Computed properties of KRbCo2O3 (R-3m)

This crystal was modelled from Rb2Sn2O3 (R-3m) by replacing 50% of the Rb by K in an ordered pattern, then replacing Sn by Co.

The geometry is from PBEsol (VASP, 520 eV cutoff) under symmetry constraints. Values from the machine-learned potential CHGNet 0.3.0 follow a separate relaxation.

Computing times, on virtual CPUs of a shared server
Method | k-points | One run
PBEsol (VASP) | 8×8×8 | 3.7 min on 4 CPUs
CHGNet 0.3.0 | n/a | under 1 s on 1 CPU
One run is the wall time to compute the 7-atom cell from scratch, at fixed geometry with those k-points, plus any analysis of its bands, orbitals and charges, which differs between methods.

An atom moved by 0.8 Å as the cell relaxed, so its bonds may not be those that it was built with. A machine-learned potential finds that this structure, once disturbed, distorts and gains at least 91 meV per atom. The density of states is a broadened average over interpolated bands, and can be 20% or more from the value at the Fermi level itself. Bulk KRbCo2O3 was computed with parallel spins. At its relaxed geometry under PBEsol, one antiparallel start ends about 70 meV per magnetic atom lower, so the moment, gap and stability given are not the ground state's.

The crystal is trigonal (R-3m). Its primitive cell in extended XYZ format, in Å:
7
Lattice="2.9576 1.7076 5.3189 -2.9576 1.7076 5.3189 0 -3.4152 5.3189" pbc="T T T"
O -1.479 0.854 2.659
O 0 -1.708 2.659
O 1.479 0.854 2.659
K 0 0 7.978
Rb 0 0 0
Co 0 0 2.992
Co 0 0 12.965

Property | PBEsol | CHGNet 0.3.0
Formation energy (eV/atom) | −0.949 | n/a
Spin moment per atom (μB) | 0.38 | n/a
Volume per atom (Å³) | 23.03 | 25.76
Bulk modulus (GPa) | n/a | 22
Density of states at E_F (states/eV per atom) | 0.49 | n/a

It has no band gap in PBEsol, and the states at the Fermi level are mainly Co d.

At 0 K, CHGNet 0.3.0 finds it unstable, with imaginary vibration at the zone centre (down to 77i cm⁻¹).